Relaxed structures: In5P2AsSb2

Films of In5P2AsSb2 with (100) faces were cut to different thicknesses. Each has the bulk's composition, and bare surfaces. Indices refer to the conventional cell of the ordered crystal (Imm2). The in-plane lattice was held at the bulk's, and all atoms relaxed.

In5P2AsSb2 (Imm2), relaxed in PBEsol:
{"group": "Imm2", "cell": {"a": 4.365, "b": 21.872, "c": 6.148}, "sites": [["As", "2a", 0, 0, 0.7521], ["In", "2b", 0, 0.5, 0.0061], ["In", "4d", 0, 0.0945, 0.0202], ["In", "4d", 0, 0.3106, 0.9755], ["P", "4d", 0, 0.4076, 0.7479], ["Sb", "4d", 0, 0.1983, 0.7523]]}

The (100) surface of In5P2AsSb2 (Imm2), 4.4 Å film, relaxed in r2SCAN:
20
Lattice="6.1818 0 0 0 21.9852 0 0 0 15.1826" pbc="T T F"
Sb 4.415 6.528 5.978
Sb 4.415 15.458 5.978
As 4.387 10.993 6.133
P 4.4 2.1 6.524
P 4.4 19.886 6.524
In 3.27 8.838 7.122
In 3.27 13.147 7.122
In 3.374 4.271 7.331
In 3.374 17.714 7.331
In 3.33 0 7.45
In 0.239 10.993 7.732
In 0.283 6.722 7.852
In 0.283 15.263 7.852
In 0.179 2.155 8.061
In 0.179 19.831 8.061
P 1.309 8.893 8.659
P 1.309 13.092 8.659
As 1.296 0 9.05
Sb 1.324 4.465 9.204
Sb 1.324 17.52 9.204

The (100) surface of In5P2AsSb2 (Imm2), 4.4 Å film, relaxed in PBEsol:
20
Lattice="6.1478 0 0 0 21.8715 0 0 0 15.1826" pbc="T T F"
Sb 4.384 6.494 5.983
Sb 4.384 15.377 5.983
As 4.363 10.936 6.126
P 4.375 2.088 6.501
P 4.375 19.783 6.501
In 3.253 8.793 7.14
In 3.253 13.079 7.14
In 3.361 4.245 7.342
In 3.361 17.627 7.342
In 3.315 0 7.45
In 0.241 10.936 7.732
In 0.287 6.691 7.841
In 0.287 15.18 7.841
In 0.18 2.143 8.043
In 0.18 19.728 8.043
P 1.301 8.848 8.682
P 1.301 13.024 8.682
As 1.289 0 9.057
Sb 1.31 4.441 9.2
Sb 1.31 17.43 9.2

The (100) surface of In5P2AsSb2 (Imm2), 6.5 Å film, relaxed in r2SCAN:
30
Lattice="6.1818 0 0 0 21.9852 0 0 0 17.3651" pbc="T T F"
Sb 4.711 6.642 6.079
Sb 4.711 15.343 6.079
As 4.608 10.993 6.331
P 4.644 2.063 6.368
P 4.644 19.922 6.368
In 3.44 4.236 6.822
In 3.44 17.749 6.822
In 3.292 0 6.913
In 3.205 8.862 6.927
In 3.205 13.123 6.927
As 1.311 0 8.683
In 5.823 2.091 8.683
Sb 1.323 4.387 8.683
In 5.965 6.789 8.683
P 1.323 8.89 8.683
In 5.926 10.993 8.683
P 1.323 13.096 8.683
In 5.965 15.196 8.683
Sb 1.323 17.598 8.683
In 5.823 19.894 8.683
In 3.205 8.862 10.439
In 3.205 13.123 10.439
In 3.292 0 10.452
In 3.44 4.236 10.543
In 3.44 17.749 10.543
P 4.644 2.063 10.997
As 4.608 10.993 11.034
P 4.644 19.922 10.997
Sb 4.711 6.642 11.286
Sb 4.711 15.343 11.286

The (100) surface of In5P2AsSb2 (Imm2), 6.5 Å film, relaxed in PBEsol:
30
Lattice="6.1478 0 0 0 21.8715 0 0 0 17.3651" pbc="T T F"
Sb 4.695 6.603 6.088
Sb 4.695 15.268 6.088
As 4.603 10.936 6.328
P 4.623 2.052 6.365
P 4.623 19.82 6.365
In 3.273 0 6.933
In 3.422 4.214 6.85
In 3.202 8.815 6.949
In 3.202 13.056 6.949
In 3.422 17.657 6.85
As 1.287 0 8.683
In 5.762 2.079 8.683
Sb 1.294 4.368 8.683
In 5.917 6.769 8.683
P 1.316 8.848 8.683
In 5.886 10.936 8.683
P 1.316 13.024 8.683
In 5.917 15.103 8.683
Sb 1.294 17.504 8.683
In 5.762 19.792 8.683
In 3.273 0 10.432
In 3.202 8.815 10.416
In 3.202 13.056 10.416
In 3.422 4.214 10.515
In 3.422 17.657 10.515
P 4.623 2.052 11
As 4.603 10.936 11.037
P 4.623 19.82 11
Sb 4.695 6.603 11.277
Sb 4.695 15.268 11.277

The (100) surface of In5P2AsSb2 (Imm2), 8.7 Å film, relaxed in r2SCAN:
40
Lattice="6.1818 0 0 0 21.9852 0 0 0 19.5477" pbc="T T F"
Sb 4.68 6.629 5.987
Sb 4.68 15.356 5.987
As 4.606 10.993 6.276
P 4.65 2.034 6.409
P 4.65 19.951 6.409
In 3.515 4.228 6.929
In 3.515 17.758 6.929
In 3.292 8.854 7.034
In 3.292 13.131 7.034
In 3.317 0 7.103
In 6.119 6.774 8.445
In 6.119 15.212 8.445
In 6.047 10.993 8.499
In 5.916 2.098 8.631
In 5.916 19.887 8.631
Sb 1.408 4.372 8.749
P 1.387 8.896 8.715
P 1.387 13.089 8.715
Sb 1.408 17.614 8.749
As 1.367 0 8.843
As 4.458 10.993 10.705
P 4.478 2.097 10.832
Sb 4.499 6.621 10.799
Sb 4.499 15.364 10.799
P 4.478 19.889 10.832
In 2.826 8.895 10.917
In 2.826 13.09 10.917
In 2.956 0 11.048
In 3.028 4.219 11.103
In 3.028 17.766 11.103
In 0.226 10.993 12.444
In 0.201 2.139 12.514
In 0.201 19.847 12.514
In 0.424 6.765 12.619
In 0.424 15.22 12.619
P 1.559 8.959 13.138
P 1.559 13.026 13.138
As 1.515 0 13.272
Sb 1.59 4.363 13.56
Sb 1.59 17.622 13.56

The (100) surface of In5P2AsSb2 (Imm2), 8.7 Å film, relaxed in PBEsol:
40
Lattice="6.1478 0 0 0 21.8715 0 0 0 19.5477" pbc="T T F"
Sb 4.654 6.591 6.001
Sb 4.654 15.281 6.001
As 4.587 10.936 6.274
P 4.631 2.021 6.411
P 4.631 19.851 6.411
In 3.502 4.203 6.967
In 3.502 17.668 6.967
In 3.303 0 7.135
In 3.286 8.806 7.067
In 3.286 13.065 7.067
In 6.081 6.745 8.447
In 6.081 15.127 8.447
In 6.011 10.936 8.499
In 5.875 2.09 8.635
In 5.875 19.782 8.635
P 1.376 8.852 8.726
P 1.376 13.02 8.726
Sb 1.392 4.353 8.766
Sb 1.392 17.518 8.766
As 1.353 0 8.86
As 4.426 10.936 10.688
P 4.449 2.084 10.821
Sb 4.466 6.583 10.782
Sb 4.466 15.289 10.782
P 4.449 19.788 10.821
In 2.801 8.846 10.913
In 2.801 13.025 10.913
In 2.937 0 11.049
In 3.007 4.191 11.101
In 3.007 17.68 11.101
In 0.23 10.936 12.413
In 0.212 2.129 12.481
In 0.212 19.742 12.481
In 0.428 6.733 12.581
In 0.428 15.139 12.581
P 1.557 8.915 13.136
P 1.557 12.956 13.136
As 1.513 0 13.273
Sb 1.58 4.345 13.547
Sb 1.58 17.527 13.547
